Relaxed structures: AlP

Biaxial strain was applied to AlP in the (0001) plane. Positive strain is tensile. The atoms and the rest of the lattice relaxed, so that the only stress is the imposed one.

AlP (P63mc), -1% biaxial strain in the (0001) plane, relaxed in PBEsol (Quantum ESPRESSO):
{"group": "P6_3mc", "cell": {"a": 3.82, "c": 6.371}, "sites": [["Al", "2b", "1/3", "2/3", 0.0014], ["P", "2b", "1/3", "2/3", 0.3736]]}

AlP (P63mc), +1% biaxial strain in the (0001) plane, relaxed in PBEsol (Quantum ESPRESSO):
{"group": "P6_3mc", "cell": {"a": 3.898, "c": 6.304}, "sites": [["Al", "2b", "1/3", "2/3", 0.9989], ["P", "2b", "1/3", "2/3", 0.3761]]}

AlP (P63mc), +2% biaxial strain in the (0001) plane, relaxed in PBEsol (Quantum ESPRESSO):
{"group": "P6_3mc", "cell": {"a": 3.936, "c": 6.272}, "sites": [["Al", "2b", "1/3", "2/3", 0.9978], ["P", "2b", "1/3", "2/3", 0.3772]]}

AlP (P63mc), +2% biaxial strain in the (0001) plane, other dimensions held, relaxed in PBEsol (Quantum ESPRESSO):
{"group": "P6_3mc", "cell": {"a": 3.936, "c": 6.337}, "sites": [["Al", "2b", "1/3", "2/3", 0.9986], ["P", "2b", "1/3", "2/3", 0.3764]]}
